Cu2BSe3 (Cmc21)

The starting structure is a calculated one from the Alexandria database (agm003432766).

The geometry is from r2SCAN (VASP, 520 eV cutoff) under symmetry constraints. Values from PBEsol (VASP) and the machine-learned potential PET-OMAD-S follow a separate relaxation.

Computing times, on virtual CPUs of a shared Intel Xeon server
Method | k-points | One run
r2SCAN (VASP) | 6×6×6 | 5.3 min on 12 CPUs
PBEsol (VASP) | 6×6×6 | 5.2 min on 2 CPUs
PET-OMAD-S | n/a | under 1 s on 1 CPU
One run is the wall time to compute the 12-atom cell from scratch, at fixed geometry with those k-points, plus any analysis of its bands, orbitals and charges, which differs between methods.

The density of states is a broadened average over interpolated bands, and can be 20% or more from the value at the Fermi level itself.

{"space_group": "Cmc21 (No. 36)", "abc_angstrom": [11.056, 6.455, 6.082], "angles": [90, 90, 90], "sites": [["B", "4a", 0, 0.3473, 0.0216], ["Cu", "8b", 0.3403, 0.3397, 0.0007], ["Se", "4a", 0, 0.6404, 0.1644], ["Se", "8b", 0.1525, 0.1907, 0.1164]]}

Formation energy (eV/atom): r2SCAN gives −0.202, PBEsol gives −0.134, PET-OMAD-S gives −0.132
Volume per atom (Å³): r2SCAN gives 18.09, PBEsol gives 17.71, PET-OMAD-S gives 17.57
Bulk modulus (GPa): PET-OMAD-S gives 86
Density of states within 0.4 eV of E_F (states/eV per atom): r2SCAN gives 0.53, PBEsol gives 0.52

It has no band gap in r2SCAN, and the states at the Fermi level are mainly Cu d and Se p.

At 0 K, PET-OMAD-S finds no imaginary vibration at the zone centre.